Relaxed structures: PbB2CGe

In PbB2CGe at 9 GPa, every Pb atom was replaced by Cd or Sn. Each began in the structure of PbB2CGe, and the atoms and the lattice relaxed at 9 GPa within its symmetry.

CdB2CGe (Ima2), at 9 GPa, relaxed in PBEsol (GPAW):
{"group": "Ima2", "cell": {"a": 7.084, "b": 6.445, "c": 5.349}, "sites": [["B", "4b", 0.25, 0.0424, 0.0337], ["B", "4b", 0.25, 0.6638, 0.9455], ["C", "4b", 0.25, 0.6746, 0.6545], ["Cd", "4a", 0, 0, 0.7321], ["Ge", "4b", 0.25, 0.175, 0.3842]]}

SnB2CGe (Ima2), at 9 GPa, relaxed in PBEsol (GPAW):
{"group": "Ima2", "cell": {"a": 6.909, "b": 7.621, "c": 4.882}, "sites": [["B", "4b", 0.25, 0.012, 0.0205], ["B", "4b", 0.25, 0.6798, 0.9921], ["C", "4b", 0.25, 0.6565, 0.6767], ["Ge", "4b", 0.25, 0.2211, 0.3855], ["Sn", "4a", 0, 0, 0.6751]]}
